Relaxed structures: HfSnO4

One point defect at a time was put into HfSnO4: O vacancy (next to 2 Hf and 1 Sn); Hf-on-Sn antisite. The perfect cell has 24 atoms. Its lattice was held, and the atoms relaxed.

A neutral O vacancy (next to 2 Hf and 1 Sn) in HfSnO4 (I41md), 24-atom cell, relaxed in r2SCAN (VASP):
23
Lattice="0 0 6.4287 -4.7932 -4.7932 0 4.7932 -4.7932 0" pbc="T T T"
Hf 4.684 -4.684 0.218
O 0.91 -5.703 1.544
Hf 2.377 -7.17 1.616
O -0.952 -3.841 1.575
O 3.776 -3.776 1.611
Sn 2.364 -2.364 1.553
O 0.934 -0.934 1.612
O 1.442 -8.118 3.205
O -1.495 -6.225 3.187
O 3.325 -6.235 3.205
Hf -0.014 -4.78 3.165
O 1.432 -3.298 3.187
Sn 0.404 -0.404 3.599
Hf 2.55 -2.55 4.749
Sn 2.375 -7.168 4.811
O 0.912 -5.705 4.803
O -0.955 -3.838 4.775
O 3.91 -3.91 4.882
O -1.535 -6.197 6.341
O 1.403 -3.258 6.341
Sn -0.042 -4.752 6.392
O -3.336 -3.353 6.406
O -1.44 -1.457 6.406

A neutral O vacancy (next to 2 Hf and 1 Sn) in HfSnO4 (I41md), 24-atom cell, relaxed in PBEsol (VASP):
23
Lattice="0 0 6.4316 -4.7941 -4.7941 0 4.7941 -4.7941 0" pbc="T T T"
Hf 4.68 -4.68 0.225
O 0.909 -5.703 1.549
Hf 2.376 -7.17 1.617
O -0.954 -3.84 1.576
O 3.776 -3.776 1.624
Sn 2.364 -2.364 1.552
O 0.935 -0.935 1.604
O 1.444 -8.121 3.201
O -1.503 -6.219 3.195
O 3.327 -6.238 3.201
Hf -0.018 -4.776 3.163
O 1.425 -3.291 3.195
Sn 0.423 -0.423 3.607
Hf 2.561 -2.561 4.749
Sn 2.374 -7.168 4.813
O 0.909 -5.703 4.796
O -0.955 -3.839 4.772
O 3.92 -3.92 4.89
O -1.54 -6.198 6.333
O 1.404 -3.255 6.333
Sn -0.043 -4.751 6.394
O -3.34 -3.355 6.414
O -1.44 -1.454 6.414

A neutral Hf-on-Sn antisite in HfSnO4 (I41md), 24-atom cell, relaxed in r2SCAN (VASP):
24
Lattice="0 0 6.4287 -4.7932 -4.7932 0 4.7932 -4.7932 0" pbc="T T T"
O -1.463 -6.256 0.004
Sn 0 -4.793 0.013
O 1.463 -3.331 0.004
O 0.936 -5.73 1.607
O -0.936 -3.857 1.607
O 3.856 -3.856 1.605
Hf -2.397 -2.397 1.597
Sn 2.397 -2.397 1.617
O 0.938 -0.938 1.605
O -1.46 -6.253 3.213
Hf 0 -4.793 3.214
O -3.332 -3.332 3.215
O 1.46 -3.333 3.213
O -1.461 -1.461 3.215
Sn 0 0 3.211
O 0.932 -5.725 4.835
O -0.932 -3.861 4.835
O 3.859 -3.859 4.812
Hf -2.397 -2.397 4.831
Hf 2.397 -2.397 4.811
O 0.934 -0.934 4.812
O -3.33 -3.33 6.426
O -1.463 -1.463 6.426
Hf 0 0 6.417

A neutral Hf-on-Sn antisite in HfSnO4 (I41md), 24-atom cell, relaxed in PBEsol (VASP):
24
Lattice="0 0 6.4316 -4.7941 -4.7941 0 4.7941 -4.7941 0" pbc="T T T"
Sn 0 -4.794 0.014
O 0.937 -5.731 1.613
O -0.937 -3.857 1.613
O 3.858 -3.858 1.599
Hf -2.397 -2.397 1.595
Sn 2.397 -2.397 1.62
O 0.936 -0.936 1.599
O -1.459 -6.253 3.22
Hf 0 -4.794 3.217
O -3.329 -3.329 3.216
O 1.459 -3.335 3.22
O -1.465 -1.465 3.216
Sn 0 0 3.213
O 0.933 -5.727 4.834
O -0.933 -3.861 4.834
O 3.859 -3.859 4.818
Hf -2.397 -2.397 4.835
Hf 2.397 -2.397 4.811
O 0.935 -0.935 4.818
O -1.465 -6.259 6.431
O -3.329 -3.329 6.429
O 1.465 -3.329 6.431
O -1.465 -1.465 6.429
Hf 0 0 6.416
